CaLaRhCu (Amm2)

This crystal was derived from CaLaIrNi (Amm2) by replacing Ir by Rh, then replacing Ni by Cu.

Method
We optimised the atoms and lattice with plane-wave PBEsol, keeping the symmetry. For comparison we relaxed it with the machine-learned potential MACE-MPA-0 and r2SCAN.

Computing times, on virtual CPUs of a shared Intel Xeon server
Method | k-points | One run
PBEsol | 10×11×11 | 2.1 min on 1 CPU
r2SCAN | 10×11×11 | 1.8 min on 1 CPU
MACE-MPA-0 | n/a | under 1 s on 1 CPU
One run is the wall time to compute the 4-atom cell from scratch, at fixed geometry with those k-points, plus any analysis of its bands, orbitals and charges, which differs between methods.

The Fermi velocity is from interpolated bands, which at times puts it 10 to 20% too low. The density of states is a broadened average over interpolated bands, and can be 20% or more from the value at the Fermi level itself.

Structure
The crystal is orthorhombic (Amm2). Its primitive cell in extended XYZ format, in Å:
4
Lattice="4.0976 0 0 0 1.9823 5.5609 0 -1.9823 5.5609" pbc="T T T"
Ca 0 0 11.112
Cu 2.049 0 4.755
La 2.049 0 8.025
Rh 0 0 3.125

Properties
Formation energy (eV/atom): PBEsol gives −0.374, MACE-MPA-0 gives −0.449, r2SCAN gives −0.434
Volume per atom (Å³): PBEsol gives 22.58, MACE-MPA-0 gives 23.88, r2SCAN gives 23.47
Bulk modulus (GPa): MACE-MPA-0 gives 50, r2SCAN gives 57
Density of states at E_F (states/eV per atom): PBEsol gives 0.63, r2SCAN gives 0.59
Shear modulus (GPa): MACE-MPA-0 gives 22, r2SCAN gives 24
Debye temperature from elasticity (K): MACE-MPA-0 gives 219, r2SCAN gives 230
Highest phonon at Γ (cm⁻¹): PBEsol gives 189, MACE-MPA-0 gives 164, r2SCAN gives 183
Mean Fermi velocity (10⁵ m/s): PBEsol gives 3.9, r2SCAN gives 4.1

It has no band gap in PBEsol.

Stability
At 0 K, PBEsol finds no imaginary vibration at the zone centre.